Relaxed structures from a DFT study of In on Pb's site in Pb2ZrTiO6 (R3m)

They can include metastable forms and reference structures, such as a clean host or a free molecule. Learned potentials proposed many of the starting structures, and made any amorphous part.

A periodic cell (InO36Pb11Ti6Zr6, charge -1), relaxed in r2SCAN:
60
Lattice="5.7339 -6.621 -4.7477 -2.867 8.2762 -4.7477 5.7339 6.621 4.7477" pbc="T T T"
O 4.235 2.457 -7.516
Ti 2.861 1.647 -6.256
O 5.712 -1.634 -5.335
O 4.298 0.831 -5.275
O 2.855 3.312 -5.278
O 7.126 5.727 -5.324
O 1.441 5.775 -5.32
O 4.306 5.758 -5.322
Pb 5.74 3.323 -4.789
Zr 5.733 -0.005 -3.868
Zr 2.871 4.967 -3.869
Zr 8.596 5.01 -3.873
O 4.218 -0.894 -2.87
O 7.235 -0.916 -2.877
O 1.336 4.115 -2.866
O 4.382 4.079 -2.856
O 7.103 4.065 -2.862
O 2.882 6.735 -2.881
O 1.512 9.061 -2.864
O 4.22 9.075 -2.861
O 5.73 1.741 -2.843
O 8.614 6.688 -2.777
O 7.214 9.046 -2.772
Pb 5.771 -3.357 -2.432
Pb 2.897 1.662 -2.437
Pb 8.595 1.718 -2.442
Pb -0.039 6.639 -2.423
Pb 5.747 6.656 -2.396
Ti 2.889 -1.671 -1.512
Ti 8.595 -1.659 -1.516
Ti 0.003 3.318 -1.514
Ti 5.735 3.311 -1.489
Ti 2.867 8.28 -1.503
O 2.933 -0.004 -0.581
O 8.526 -0.003 -0.585
O 1.453 2.537 -0.578
O 4.302 2.493 -0.551
O 7.158 2.49 -0.55
O 10.002 2.541 -0.575
O 5.732 4.976 -0.562
O 4.301 7.45 -0.56
O 1.435 7.45 -0.562
O 2.867 9.924 -0.561
O 4.342 12.348 -0.572
O 7.164 7.435 -0.52
Pb 5.731 9.96 -0.057
Pb 5.745 0.025 -0.037
Pb 2.865 4.933 -0.041
Pb 8.606 4.95 -0.044
Zr 2.832 1.619 0.879
Zr 8.645 1.625 0.877
Zr 5.737 6.624 0.916
O 2.836 3.393 1.857
O 8.608 3.394 1.866
O 4.197 5.711 1.866
O 7.255 5.713 1.881
O 5.72 8.402 1.873
O 4.372 10.712 1.865
Pb 5.757 3.299 2.305
In 5.735 6.622 4.609

A periodic cell (InO36Pb11Ti6Zr6, charge +1), relaxed in r2SCAN:
60
Lattice="5.7339 -6.621 -4.7477 -2.867 8.2762 -4.7477 5.7339 6.621 4.7477" pbc="T T T"
In 2.998 1.898 -9.26
O 3.118 0.23 -7.822
O 4.109 2.726 -7.575
Ti 2.854 1.68 -6.208
O 4.354 0.922 -5.337
O 4.361 5.661 -5.291
O 7.257 5.985 -5.3
O 5.539 -1.775 -5.198
O 2.646 3.266 -5.233
O 1.417 5.993 -5.232
Pb 5.793 3.347 -4.809
Zr 5.679 0.008 -3.861
Zr 2.878 4.961 -3.867
Zr 8.641 4.982 -3.89
O 3.064 -3.201 -2.895
O 7.127 -1.016 -2.868
O 0.259 1.736 -2.92
O 5.946 1.775 -2.888
O 7.002 4.304 -2.879
O 3.038 6.713 -2.853
O 1.385 8.855 -2.872
O 7.184 8.868 -2.871
O 4.143 9.221 -2.85
O 4.088 -0.652 -2.758
O 4.288 3.949 -2.827
O 1.248 4.245 -2.813
Pb 5.828 -3.223 -2.488
Pb 2.797 1.65 -2.484
Pb 8.621 1.637 -2.488
Pb 5.749 6.579 -2.495
Pb 0.039 6.691 -2.513
Ti 2.822 -1.694 -1.513
Ti 8.654 -1.635 -1.488
Ti 0.053 3.327 -1.509
Ti 5.737 3.295 -1.513
Ti 2.862 8.262 -1.495
O 1.575 2.672 -0.559
O 7.332 2.653 -0.58
O 5.591 4.932 -0.557
O 1.499 7.28 -0.56
O 7.264 7.263 -0.597
O 4.391 12.14 -0.615
O 2.223 -0.025 -0.503
O 8.357 -0.022 -0.532
O 10.398 1.936 -0.52
O 4.445 2.272 -0.545
O 4.34 7.574 -0.536
O 2.656 9.912 -0.543
Pb 5.808 -0.042 -0.09
Pb 2.805 5.019 -0.08
Pb 8.534 4.974 -0.092
Pb 5.754 9.902 -0.073
Zr 8.617 1.639 0.871
Zr 2.915 1.71 0.866
Zr 5.709 6.596 0.863
O 7.127 5.53 1.838
O 3.016 3.422 1.898
O 4.112 5.924 1.917
O 4.25 10.524 1.978
Pb 5.773 3.298 2.268

A periodic cell (InO36Pb11Ti6Zr6, atomic moments summing to 0.8 μB), relaxed in r2SCAN:
60
Lattice="5.7339 -6.621 -4.7477 -2.867 8.2762 -4.7477 5.7339 6.621 4.7477" pbc="T T T"
In 2.934 1.743 -9.327
O 3.037 0.137 -7.66
O 4.115 2.6 -7.626
Ti 2.869 1.655 -6.218
O 5.6 -1.684 -5.285
O 4.366 0.943 -5.315
O 2.707 3.292 -5.286
O 4.359 5.668 -5.311
O 1.473 5.923 -5.291
O 7.203 5.89 -5.298
Pb 0.02 3.319 -4.801
Pb 5.782 3.352 -4.808
Zr 5.709 0.009 -3.87
Zr 2.881 4.956 -3.873
Zr 8.626 4.988 -3.886
O 7.135 -1.022 -2.867
O 0.192 1.755 -2.893
O 5.919 1.763 -2.871
O 1.274 4.23 -2.854
O 7.018 4.246 -2.868
O 3.022 6.722 -2.874
O 7.178 8.899 -2.866
O 4.129 9.211 -2.858
O 4.118 -0.725 -2.839
O 4.311 3.962 -2.848
O 1.408 8.896 -2.845
Pb 5.797 -3.278 -2.463
Pb 2.803 1.647 -2.451
Pb 8.598 1.68 -2.458
Pb 0.05 6.645 -2.454
Pb 5.761 6.588 -2.455
Ti 2.869 -1.657 -1.501
Ti 8.63 -1.651 -1.499
Ti 0.001 3.309 -1.495
Ti 5.725 3.301 -1.502
Ti 2.879 8.276 -1.495
O 1.509 2.617 -0.562
O 7.25 2.618 -0.564
O 5.61 4.956 -0.558
O 1.514 7.304 -0.555
O 7.252 7.308 -0.554
O 4.361 7.565 -0.551
O 4.38 12.231 -0.583
O 2.601 -0.019 -0.547
O 8.389 -0.017 -0.549
O 4.392 2.339 -0.547
O 10.165 2.279 -0.543
O 2.708 9.91 -0.541
Pb 5.791 -0.019 -0.062
Pb 2.815 4.977 -0.061
Pb 8.558 4.963 -0.06
Zr 8.622 1.642 0.866
Zr 2.894 1.664 0.868
Zr 5.706 6.607 0.893
O 2.972 3.405 1.879
O 8.737 3.405 1.861
O 7.155 5.578 1.858
O 4.103 5.875 1.884
O 4.287 10.557 1.905
Pb 5.798 3.319 2.285

A periodic cell (InO36Pb11Ti6Zr6, charge -1), relaxed in r2SCAN:
60
Lattice="5.7339 -6.621 -4.7477 -2.867 8.2762 -4.7477 5.7339 6.621 4.7477" pbc="T T T"
O 4.219 2.457 -7.613
Ti 2.876 1.662 -6.254
O 5.702 -1.635 -5.312
O 4.314 0.842 -5.325
O 2.868 3.331 -5.336
O 1.435 5.768 -5.304
O 4.3 5.805 -5.313
O 7.16 5.797 -5.326
Pb 5.762 3.32 -4.768
Zr 5.707 0.013 -3.862
Zr 2.869 4.933 -3.868
Zr 8.603 4.987 -3.881
O 7.241 -0.889 -2.885
O 5.82 1.772 -2.862
O 1.303 4.144 -2.853
O 4.431 4.143 -2.857
O 7.102 4.12 -2.853
O 2.849 6.709 -2.883
O 8.619 6.743 -2.882
O 1.502 9.043 -2.859
O 4.208 9.034 -2.868
O 7.259 9.053 -2.878
O 4.243 -0.953 -2.849
Pb 5.735 -3.291 -2.463
In 2.875 1.658 -2.544
Pb 8.612 1.71 -2.463
Pb 0.022 6.618 -2.448
Pb 5.727 6.6 -2.435
Ti 2.88 -1.652 -1.489
Ti 8.593 -1.652 -1.517
Ti 0.011 3.311 -1.481
Ti 5.727 3.309 -1.483
Ti 2.864 8.275 -1.502
O 8.596 0.013 -0.598
O 7.187 2.515 -0.551
O 5.747 4.988 -0.567
O 1.442 7.426 -0.563
O 4.288 7.43 -0.571
O 7.162 7.448 -0.584
O 2.852 9.919 -0.555
O 4.316 12.369 -0.565
O 2.864 -0.056 -0.509
O 1.377 2.503 -0.506
O 4.353 2.506 -0.504
O 10.016 2.508 -0.547
Pb 0.027 0.041 -0.024
Pb 5.716 -0.018 -0.023
Pb 8.602 4.915 -0.026
Pb 2.877 4.997 -0.026
Pb 5.713 9.968 -0.02
Zr 2.876 1.662 0.842
Zr 8.596 1.636 0.871
Zr 5.767 6.643 0.887
O 2.867 3.411 1.876
O 8.6 3.373 1.888
O 4.231 5.734 1.863
O 7.212 5.66 1.899
O 5.647 8.391 1.89
O 4.354 10.72 1.89
Pb 5.748 3.354 2.284

A periodic cell (InO36Pb11Ti6Zr6, charge +1), relaxed in r2SCAN:
60
Lattice="5.7339 -6.621 -4.7477 -2.867 8.2762 -4.7477 5.7339 6.621 4.7477" pbc="T T T"
O 4.308 2.263 -7.619
Ti 2.896 1.682 -6.257
O 2.981 3.338 -5.389
O 5.966 -1.664 -5.348
O 4.198 0.705 -5.275
O 4.201 5.912 -5.348
O 1.284 5.677 -5.201
O 7.046 5.694 -5.225
Pb 0.187 3.248 -4.83
Pb 5.901 3.326 -4.84
Zr 5.679 -0.002 -3.894
Zr 2.989 4.926 -3.884
Zr 8.696 4.948 -3.885
O 7.341 -0.736 -2.912
O 1.753 -0.379 -2.936
O 5.723 1.754 -2.9
O 1.77 3.56 -2.884
O -1.111 4.248 -2.914
O 4.627 4.288 -2.923
O 8.43 6.697 -2.865
O 4.258 8.948 -2.859
O 1.559 9.117 -2.908
O 7.278 9.188 -2.892
O 4.363 -1.085 -2.819
O 7.277 3.95 -2.838
O 2.718 6.639 -2.827
Pb 5.837 -3.282 -2.507
Pb 8.373 1.631 -2.504
Pb 5.877 6.626 -2.524
Pb 0.079 6.73 -2.494
In 2.332 1.589 -2.201
Ti 2.923 -1.673 -1.498
Ti 8.642 -1.639 -1.496
Ti -0.143 3.308 -1.486
Ti 5.65 3.285 -1.543
Ti 2.902 8.263 -1.519
O 4.067 2.548 -0.789
O 2.928 0.053 -0.627
O 9.888 2.683 -0.551
O 1.378 7.562 -0.579
O 7.096 7.603 -0.586
O 2.917 9.948 -0.593
O 4.181 12.593 -0.628
O 8.652 0.001 -0.531
O 1.246 2.331 -0.473
O 6.99 2.319 -0.545
O 5.887 4.926 -0.497
O 4.218 7.384 -0.501
Pb 5.775 -0.014 -0.097
Pb 2.75 4.962 -0.12
Pb 8.506 5.077 -0.103
Zr 5.64 6.612 0.834
Zr 2.873 1.657 0.867
Zr 8.568 1.696 0.869
O 2.717 3.407 1.867
O 8.315 3.496 1.862
O 5.676 8.349 1.94
O 4.344 5.609 1.981
Pb 5.771 3.292 2.288
Pb 5.699 6.593 4.693

A periodic cell (InO36Pb11Ti6Zr6, atomic moments summing to 0.8 μB), relaxed in r2SCAN:
60
Lattice="5.7339 -6.621 -4.7477 -2.867 8.2762 -4.7477 5.7339 6.621 4.7477" pbc="T T T"
O 4.276 2.301 -7.636
Ti 2.891 1.674 -6.26
O 2.952 3.331 -5.358
O 5.927 -1.658 -5.319
O 4.235 0.721 -5.321
O 1.313 5.677 -5.251
O 7.052 5.683 -5.268
O 4.201 5.911 -5.338
Pb 0.141 3.296 -4.825
Pb 5.857 3.334 -4.814
Zr 5.654 0.017 -3.882
Zr 2.94 4.933 -3.871
Zr 8.677 4.96 -3.889
O 7.309 -0.738 -2.904
O 1.62 -0.642 -2.892
O 5.761 1.757 -2.867
O 1.543 3.84 -2.869
O 7.233 3.977 -2.871
O -1.194 4.218 -2.885
O 4.549 4.236 -2.884
O 2.715 6.685 -2.862
O 8.435 6.708 -2.874
O 4.253 8.951 -2.879
O 1.539 9.119 -2.878
O 7.281 9.149 -2.876
O 4.318 -1.069 -2.834
Pb 5.794 -3.281 -2.478
Pb 8.398 1.64 -2.503
Pb 5.853 6.621 -2.488
Pb 0.092 6.704 -2.475
In 2.451 1.601 -2.366
Ti 2.901 -1.651 -1.506
Ti 8.623 -1.651 -1.507
Ti -0.068 3.325 -1.511
Ti 5.672 3.298 -1.514
Ti 2.898 8.274 -1.516
O 2.934 0.017 -0.595
O 8.657 -0.008 -0.556
O 1.349 2.349 -0.567
O 7.093 2.374 -0.565
O 4.243 2.599 -0.561
O 5.921 4.963 -0.554
O 1.388 7.548 -0.564
O 7.11 7.568 -0.576
O 2.936 9.94 -0.588
O 4.196 12.557 -0.603
O 9.981 2.619 -0.539
O 4.227 7.363 -0.543
Pb 5.759 -0.01 -0.07
Pb 2.757 4.976 -0.088
Pb 8.503 4.993 -0.079
Zr 2.881 1.665 0.847
Zr 5.67 6.611 0.847
Zr 8.6 1.669 0.853
O 2.667 3.408 1.869
O 8.367 3.428 1.867
O 4.295 5.601 1.919
O 5.706 8.353 1.894
Pb 5.792 3.313 2.278
Pb 5.743 6.622 4.685

A periodic cell (InO36Pb11Ti6Zr6, charge +1), relaxed in r2SCAN:
60
Lattice="5.7339 -6.621 -4.7477 -2.867 8.2762 -4.7477 5.7339 6.621 4.7477" pbc="T T T"
O 4.104 2.627 -7.636
Ti 2.863 1.691 -6.284
O 4.371 1.04 -5.357
O 2.617 3.356 -5.357
O 7.219 5.972 -5.301
O 1.495 6.053 -5.334
O 5.523 -1.659 -5.204
O 4.404 5.676 -5.216
Pb 2.869 -1.527 -4.846
Pb 0.051 3.296 -4.823
Pb 5.702 3.352 -4.848
Zr 5.708 0.1 -3.867
Zr 2.814 4.982 -3.864
Zr 8.596 4.956 -3.866
O 3.18 -3.082 -2.909
O 3.878 -0.189 -2.905
O 0.687 1.73 -2.927
O 6.025 1.835 -2.886
O 3.952 3.567 -2.881
O 1.143 4.417 -2.872
O 6.862 4.357 -2.892
O 8.721 6.729 -2.891
O 1.396 8.929 -2.878
O 7.137 8.961 -2.876
O 7.081 -0.942 -2.797
O 3.042 6.717 -2.815
O 4.145 9.276 -2.823
Pb 5.71 -3.299 -2.468
Pb 8.592 1.62 -2.496
Pb 5.826 6.666 -2.537
Pb 0.045 6.772 -2.51
In 2.838 1.704 -2.262
Ti 2.791 -1.617 -1.501
Ti 8.573 -1.621 -1.468
Ti 5.732 3.301 -1.502
Ti 0 3.422 -1.489
Ti 2.896 8.315 -1.481
O 2.574 0.083 -0.607
O 4.38 2.261 -0.602
O 10.186 2.334 -0.592
O 1.599 2.733 -0.624
O 5.464 4.977 -0.596
O 7.247 7.287 -0.625
O 1.486 7.354 -0.556
O 8.426 0.041 -0.523
O 7.197 2.698 -0.527
O 2.639 9.964 -0.549
O 4.387 12.309 -0.543
O 4.342 7.691 -0.447
Pb 5.739 0.025 -0.06
Pb 2.844 5.048 -0.078
Zr 5.758 6.619 0.848
Zr 2.844 1.715 0.871
Zr 8.604 1.734 0.863
O 3.02 3.475 1.88
O 7.084 5.475 1.851
O 4.129 6.001 1.912
O 4.267 10.472 1.886
Pb 5.663 3.33 2.273
Pb 5.699 6.642 4.631

A periodic cell (InO36Pb11Ti6Zr6, atomic moments summing to 0.7 μB), relaxed in r2SCAN:
60
Lattice="5.7339 -6.621 -4.7477 -2.867 8.2762 -4.7477 5.7339 6.621 4.7477" pbc="T T T"
O 4.18 2.526 -7.609
Ti 2.869 1.636 -6.242
O 5.55 -1.658 -5.296
O 4.349 0.926 -5.305
O 2.787 3.323 -5.34
O 4.402 5.674 -5.272
O 1.523 5.911 -5.309
O 7.261 5.893 -5.33
Pb 2.969 -1.631 -4.819
Pb 5.665 3.3 -4.807
Pb 2.89 8.21 -4.777
Zr 5.834 -0.041 -3.908
Zr 2.837 4.907 -3.86
Zr 8.559 4.977 -3.876
O 3.08 -3.194 -2.862
O 4.128 -0.664 -2.882
O 4.266 3.903 -2.851
O 6.986 4.15 -2.875
O 1.209 4.232 -2.854
O 3.022 6.677 -2.866
O 8.738 6.714 -2.852
O 1.482 8.919 -2.867
O 7.2 8.944 -2.872
O 7.203 -1.023 -2.829
O 5.711 1.707 -2.85
O 4.218 9.093 -2.847
Pb 8.794 1.702 -2.469
Pb -0.023 6.61 -2.472
Pb 5.664 6.719 -2.46
Pb 5.75 -3.361 -2.449
In 3.381 1.513 -2.372
Ti 2.872 -1.674 -1.492
Ti 8.595 -1.648 -1.492
Ti 0.084 3.285 -1.494
Ti 5.81 3.336 -1.496
Ti 2.865 8.297 -1.501
O 2.818 0.016 -0.592
O 4.374 2.379 -0.557
O 10.099 2.375 -0.55
O 1.496 7.355 -0.55
O 7.224 7.352 -0.553
O 4.351 7.526 -0.551
O 2.798 9.918 -0.559
O 8.539 -0.025 -0.537
O 1.454 2.601 -0.488
O 7.225 2.583 -0.538
O 5.583 4.948 -0.543
O 4.412 12.31 -0.504
Pb 3.009 4.945 -0.071
Pb 5.653 9.952 -0.043
Zr 2.885 1.642 0.856
Zr 8.611 1.676 0.868
Zr 5.823 6.639 0.892
O 3.062 3.389 1.878
O 7.163 5.555 1.921
O 4.194 5.831 1.866
O 5.722 8.38 1.908
O 4.248 10.585 1.885
Pb 5.676 3.391 2.283
Pb 5.725 6.652 4.697

A periodic cell (InO36Pb11Ti6Zr6, atomic moments summing to 0.7 μB), relaxed in r2SCAN:
60
Lattice="5.7339 -6.621 -4.7477 -2.867 8.2762 -4.7477 5.7339 6.621 4.7477" pbc="T T T"
O 4.254 2.414 -7.612
Ti 2.94 1.667 -6.214
O 4.355 0.806 -5.304
O 2.918 3.328 -5.287
O 4.294 5.845 -5.292
O 5.893 -1.664 -5.248
O 1.422 5.758 -5.245
O 7.133 5.776 -5.228
Pb 0.193 3.291 -4.764
Pb 5.902 3.34 -4.777
Pb -2.814 8.269 -4.745
Zr 8.738 4.946 -3.87
Zr 5.7 0.024 -3.844
Zr 2.979 4.931 -3.819
O 7.303 -0.793 -2.862
O 1.624 -0.705 -2.862
O 8.565 6.716 -2.855
O 4.193 9.14 -2.852
O 4.302 -0.966 -2.81
O 0.203 1.738 -2.85
O 5.9 1.783 -2.836
O 1.434 4.106 -2.831
O 7.182 4.141 -2.85
O 4.524 4.165 -2.799
O 2.875 6.732 -2.847
O 1.497 9.012 -2.822
O 7.284 9.08 -2.82
Pb 5.988 6.507 -2.484
Pb 5.885 -3.284 -2.417
Pb 8.474 1.616 -2.449
Pb 0.186 6.714 -2.444
In 2.439 1.41 -2.346
Ti 2.958 -1.678 -1.477
Ti 8.676 -1.659 -1.474
Ti 0.005 3.346 -1.473
Ti 5.731 3.281 -1.471
Ti 2.955 8.259 -1.482
O 2.898 0.021 -0.567
O 1.501 2.459 -0.577
O 7.241 2.485 -0.561
O 2.862 9.943 -0.551
O 4.305 12.463 -0.566
O 8.607 0.01 -0.522
O 10.117 2.508 -0.49
O 5.931 4.979 -0.516
O 1.489 7.453 -0.533
O 4.332 7.471 -0.504
O 7.23 7.481 -0.535
O 4.428 2.538 -0.412
Pb 8.543 4.975 -0.056
Pb 5.821 -0.023 -0.029
Pb 2.766 4.957 -0.043
Zr 2.929 1.666 0.87
Zr 8.673 1.659 0.883
Zr 5.691 6.59 0.854
O 2.762 3.416 1.91
O 8.48 3.44 1.892
O 4.269 5.711 1.946
O 4.482 10.691 1.919
Pb 5.899 3.231 2.291

A periodic cell (InO36Pb11Ti6Zr6, atomic moments summing to 0.8 μB), relaxed in r2SCAN:
60
Lattice="5.7339 -6.621 -4.7477 -2.867 8.2762 -4.7477 5.7339 6.621 4.7477" pbc="T T T"
O 4.103 2.621 -7.627
Ti 2.867 1.69 -6.258
O 5.562 -1.629 -5.284
O 4.351 1.001 -5.326
O 2.664 3.364 -5.344
O 4.368 5.712 -5.289
O 1.478 5.988 -5.313
O 7.211 5.963 -5.316
Pb 2.863 -1.591 -4.818
Pb 0.026 3.344 -4.809
Pb 5.739 3.357 -4.809
Zr 5.701 0.06 -3.876
Zr 2.86 4.983 -3.875
Zr 8.603 4.999 -3.885
O 3.063 -3.16 -2.881
O 7.141 -0.953 -2.857
O 4.079 -0.617 -2.86
O 0.257 1.796 -2.879
O 5.957 1.812 -2.888
O 4.224 3.903 -2.857
O 1.214 4.335 -2.878
O 6.953 4.319 -2.88
O 2.989 6.748 -2.871
O 8.706 6.76 -2.883
O 1.397 8.946 -2.878
O 7.137 8.958 -2.876
O 4.113 9.243 -2.855
Pb 5.688 -3.274 -2.464
Pb 8.574 1.676 -2.479
Pb 5.792 6.649 -2.485
Pb 0.061 6.68 -2.471
In 2.833 1.722 -2.268
Ti 2.844 -1.606 -1.514
Ti 8.573 -1.617 -1.501
Ti 5.714 3.348 -1.513
Ti -0.02 3.367 -1.511
Ti 2.88 8.316 -1.502
O 8.437 0.041 -0.56
O 2.668 0.068 -0.601
O 4.36 2.352 -0.594
O 10.124 2.388 -0.558
O 1.521 2.667 -0.603
O 7.211 2.667 -0.556
O 5.547 4.993 -0.569
O 7.218 7.343 -0.597
O 1.491 7.351 -0.573
O 2.671 9.96 -0.556
O 4.364 12.329 -0.558
O 4.335 7.625 -0.531
Pb 5.709 0.027 -0.06
Pb 2.849 5.049 -0.066
Zr 2.841 1.708 0.88
Zr 8.576 1.699 0.862
Zr 5.744 6.664 0.869
O 3.013 3.462 1.871
O 7.123 5.579 1.872
O 4.127 5.946 1.879
O 4.266 10.574 1.889
Pb 5.707 3.383 2.283
Pb 5.694 6.664 4.67

A periodic cell (InO78Pb25Ti13Zr13, charge -1), relaxed in r2SCAN:
130
Lattice="11.4679 -3.3105 4.7477 8.6009 1.6552 -9.4954 2.867 8.2762 9.4954" pbc="T T T"
O 9.942 2.425 -7.625
Ti 8.602 1.65 -6.24
O 7.147 0.815 -5.343
O 10.053 0.814 -5.341
O 12.905 0.813 -5.317
O 15.772 0.823 -5.311
O 8.601 3.325 -5.34
Pb 11.497 3.328 -4.754
Zr 17.201 -0.007 -3.861
Zr 11.444 0.015 -3.846
Zr 8.605 4.936 -3.846
O 12.982 -0.876 -2.878
O 15.679 -0.883 -2.867
O 18.723 -0.887 -2.874
O 17.212 1.744 -2.863
O 5.654 1.768 -2.854
O 11.555 1.77 -2.858
O 7.028 4.149 -2.856
O 10.178 4.146 -2.857
O 12.847 4.109 -2.861
In 8.604 1.654 -2.492
Pb 14.308 1.669 -2.432
Pb 11.467 6.593 -2.434
Ti 14.333 -1.657 -1.491
Ti 5.741 3.308 -1.48
Ti 11.464 3.309 -1.48
Ti 17.207 3.306 -1.488
O 2.882 0.007 -0.573
O 14.33 0 -0.566
O 4.269 2.504 -0.559
O 12.931 2.504 -0.568
O 15.777 2.473 -0.558
O 18.647 2.481 -0.563
O 11.5 4.981 -0.559
O 17.201 4.957 -0.56
O 10.037 7.437 -0.569
O 12.909 7.458 -0.564
O 8.601 -0.054 -0.51
O 7.123 2.506 -0.511
O 10.078 2.506 -0.514
Pb 5.754 0 -0.016
Pb 11.452 0.003 -0.018
Pb 17.178 0.017 -0.006
Pb 8.604 4.955 -0.016
Pb 14.332 4.966 -0.025
Zr 8.6 1.655 0.849
Zr 2.867 1.652 0.884
Zr 14.325 1.664 0.883
Zr 11.474 6.624 0.882
Zr 17.207 6.61 0.884
O 11.451 -1.557 1.875
O 4.39 0.77 1.878
O 7.084 0.781 1.885
O 10.107 0.773 1.882
O 12.796 0.783 1.87
O 15.823 0.79 1.888
O 2.868 3.4 1.889
O 8.608 3.403 1.884
O 14.328 3.418 1.883
O 20.072 3.395 1.877
O 7.254 5.734 1.873
O 9.95 5.74 1.876
O 18.724 5.732 1.882
O 12.988 5.752 1.888
O 15.677 5.751 1.881
O 11.466 8.379 1.876
Pb 8.606 -1.641 2.31
Pb 14.378 -1.643 2.313
Pb 5.756 3.299 2.315
Pb 11.452 3.3 2.314
Pb 17.217 3.28 2.314
Pb 8.596 8.279 2.329
Pb 14.34 8.268 2.331
Ti 11.465 -0.006 3.249
Ti 5.739 -0.005 3.255
Ti 8.606 4.967 3.253
Ti 14.337 4.967 3.259
Ti 20.07 4.961 3.254
O 10.026 -0.833 4.179
O 12.893 -0.832 4.182
O 5.734 1.649 4.186
O 11.461 1.653 4.171
O 17.172 1.668 4.187
O 4.303 4.127 4.186
O 7.17 4.134 4.172
O 10.039 4.141 4.185
O 12.896 4.142 4.184
O 15.769 4.143 4.188
O 18.636 4.123 4.178
O 8.593 6.623 4.18
O 14.341 6.625 4.188
O 20.071 6.612 4.184
Pb 8.605 1.645 4.722
Pb 14.355 1.64 4.724
Pb 5.762 6.641 4.727
Pb 11.475 6.587 4.746
Pb 17.178 6.629 4.727
Zr 5.753 3.32 5.634
Zr 11.476 3.291 5.632
Zr 17.198 3.312 5.633
Zr 8.634 8.292 5.647
O 7.263 2.419 6.625
O 9.95 2.419 6.626
O 12.994 2.417 6.628
O 15.686 2.421 6.63
O 11.471 5.027 6.637
O 5.75 5.075 6.625
O 17.201 5.066 6.63
O 10.095 7.316 6.639
O 12.844 7.321 6.64
O 4.4 7.402 6.624
O 7.093 7.407 6.615
Pb 11.473 -0.002 7.081
Pb 8.638 4.992 7.066
Pb 14.317 4.983 7.062
Ti 14.338 1.652 8.011
Ti 5.743 6.625 7.998
Ti 11.474 6.622 8.021
O 12.897 0.825 8.935
O 14.34 3.303 8.936
O 7.183 5.8 8.924
O 10.037 5.758 8.935
O 12.905 5.759 8.935
O 15.759 5.793 8.925
O 18.631 5.786 8.932
Pb 11.474 3.289 9.47
Zr 14.338 4.956 10.383
O 12.818 4.078 11.378
O 8.619 6.717 11.374
Pb 14.339 4.964 14.215

A periodic cell (InO78Pb25Ti13Zr13, charge +1), relaxed in r2SCAN:
130
Lattice="11.4679 -3.3105 4.7477 8.6009 1.6552 -9.4954 2.867 8.2762 9.4954" pbc="T T T"
O 9.854 2.595 -7.643
Ti 8.597 1.655 -6.278
O 7.268 0.635 -5.367
O 10.136 1.009 -5.37
O 8.38 3.303 -5.362
O 12.957 0.704 -5.284
Pb 11.469 3.267 -4.837
Zr 11.424 0.042 -3.854
Zr 17.186 -0.004 -3.864
Zr 8.571 4.901 -3.852
O 18.615 -1.044 -2.887
O 15.564 -0.731 -2.864
O 9.629 -0.23 -2.87
O 6.442 1.691 -2.873
O 11.787 1.775 -2.877
O 9.706 3.495 -2.862
O 12.59 4.306 -2.877
O 12.818 -1.019 -2.838
O 17.341 1.748 -2.844
Pb 14.335 1.586 -2.458
Pb 11.496 6.669 -2.463
In 8.592 1.65 -2.213
Ti 14.337 -1.669 -1.458
Ti 11.484 3.25 -1.479
Ti 17.189 3.306 -1.463
Ti 5.762 3.354 -1.488
O 14.172 0.01 -0.572
O 8.319 0.053 -0.58
O 10.122 2.215 -0.581
O 4.45 2.288 -0.588
O 7.348 2.695 -0.587
O 11.223 4.917 -0.591
O 12.956 7.302 -0.583
O 15.841 -2.312 -0.483
O 2.711 -0.032 -0.524
O 15.853 2.355 -0.508
O 12.945 2.614 -0.515
O 18.7 2.589 -0.549
O 17.071 4.943 -0.517
O 10.082 7.576 -0.538
Pb 11.46 0.002 -0.051
Pb 17.243 -0.005 -0.085
Pb 5.722 0.007 -0.048
Pb 14.358 4.925 0
Pb 8.597 4.972 -0.048
Zr 14.363 1.612 0.914
Zr 2.874 1.667 0.872
Zr 8.589 1.663 0.933
Zr 11.466 6.593 0.869
Zr 17.193 6.623 0.902
O 11.656 8.36 1.846
O 11.585 -1.569 1.919
O 15.769 0.457 1.864
O 4.268 0.636 1.921
O 10.027 0.644 1.907
O 6.971 0.938 1.9
O 12.746 0.896 1.9
O 18.356 1.035 1.862
O 20.242 3.337 1.907
O 3.011 3.411 1.894
O 8.77 3.423 1.906
O 14.498 3.363 1.915
O 7.162 5.615 1.91
O 12.902 5.579 1.877
O 18.632 5.566 1.879
O 9.873 5.911 1.922
O 15.612 5.855 1.92
Pb 8.607 -1.654 2.317
Pb 14.257 -1.663 2.292
Pb 5.725 3.341 2.326
Pb 11.499 3.294 2.319
Pb 17.238 3.372 2.283
Pb 8.632 8.242 2.295
Pb 14.325 8.309 2.291
Ti 5.72 -0.004 3.267
Ti 11.458 0.011 3.271
Ti 8.591 4.964 3.274
Ti 14.329 4.973 3.287
Ti 20.069 4.967 3.271
O 10.092 -0.924 4.213
O 7.215 -0.707 4.199
O 12.975 -0.705 4.184
O 5.551 1.646 4.229
O 17.052 1.618 4.221
O 11.337 1.665 4.218
O 7.223 4.021 4.218
O 12.964 4.003 4.192
O 18.688 4.026 4.202
O 4.364 4.267 4.194
O 10.093 4.285 4.229
O 15.801 4.261 4.239
O 8.448 6.626 4.208
O 14.134 6.611 4.25
O 19.918 6.623 4.175
Pb 8.612 1.667 4.745
Pb 14.311 1.688 4.733
Pb 5.749 6.64 4.721
Pb 11.431 6.649 4.651
Pb 17.145 6.639 4.735
Zr 8.648 8.272 5.644
Zr 5.693 3.292 5.655
Zr 17.2 3.321 5.652
Zr 11.466 3.352 5.663
O 15.602 2.565 6.649
O 5.877 5.081 6.614
O 11.759 5.154 6.611
O 9.971 7.103 6.616
O 4.295 7.292 6.643
O 7.143 2.32 6.676
O 12.902 2.322 6.658
O 9.874 2.592 6.656
O 17.334 5.064 6.678
O 7.032 7.585 6.666
Pb 11.451 0.003 7.042
Pb 14.36 4.911 7.05
Pb 8.516 4.965 7.034
Ti 14.326 1.642 8.029
Ti 5.721 6.624 8.015
Ti 11.4 6.626 8.007
O 7.216 5.885 8.945
O 12.972 6.014 8.904
O 12.984 0.675 8.997
O 14.186 3.308 8.954
O 10.12 5.683 8.967
O 15.847 5.686 8.98
Pb 11.453 3.239 9.482
Zr 14.31 4.981 10.373
O 12.72 4.206 11.371
O 8.744 6.71 11.405
Pb 14.334 4.962 14.186
